Crystal record: Al2In3NAs4 (Cm)

This crystal was derived from Ga5NAs4 (Imm2; itself made from GaAs by substitution) by replacing Ga by In, then replacing 40% of the In by Al in an ordered pattern.

The geometry is from r2SCAN (500 eV cutoff) under symmetry constraints. Values from PBEsol follow a separate relaxation.

Computing times, on virtual CPUs of a shared AMD EPYC server
Method | k-points | One run
r2SCAN | 7×7×7 | 2.3 min on 2 CPUs
PBEsol | 7×7×7 | 2.8 min on 1 CPU
r2SCAN+rVV10 | 7×7×7 | 95 s on 2 CPUs
HSE06 | 7×7×7 | 2.2 min on 12 CPUs
One run is the wall time to compute the 10-atom cell from scratch, at fixed geometry with those k-points, plus any analysis of its bands, orbitals and charges, which differs between methods.

The hardness isn't simulated, but is estimated as 0.151 times the shear modulus, by Teter's empirical rule. In tests on known covalent crystals, that was typically within 20% of the measured hardness, and at times 50% off. It leaves out the hardening of real samples by alloying, dopants and other defects.

data_Al2In3NAs4
_symmetry_space_group_name_H-M 'Cm'
_symmetry_Int_Tables_number 8
_cell_length_a 20.841
_cell_length_b 4.039
_cell_length_c 5.65
_cell_angle_alpha 90
_cell_angle_beta 104.75
_cell_angle_gamma 90
loop_
_atom_site_label
_atom_site_fract_x
_atom_site_fract_y
_atom_site_fract_z
N1 0.4922 0 0.2655
In1 0.996 0 0.0652
Al1 0.4174 0 0.3914
In2 0.7991 0 0.779
Al2 0.2033 0 0.1861
In3 0.5829 0 0.5686
As1 0.9088 0 0.633
As2 0.309 0 0.0755
As3 0.6928 0 0.4161
As4 0.0984 0 0.8693

At 0 K, r2SCAN finds no imaginary vibration at the zone centre. Its r2SCAN energy of mixing from In5NAs4 and Al5NAs4 in the Imm2 structure is −9 meV/atom.

Property | Method and value
Formation energy (eV/atom) | r2SCAN gives −0.413, PBEsol gives −0.243
Volume per atom (Å³) | r2SCAN gives 23.00, PBEsol gives 22.81
Bulk modulus (GPa) | PBEsol gives 71
Vickers hardness estimate (GPa) | PBEsol gives 5.1

It has no band gap in r2SCAN, and the states at the Fermi level are mainly As p.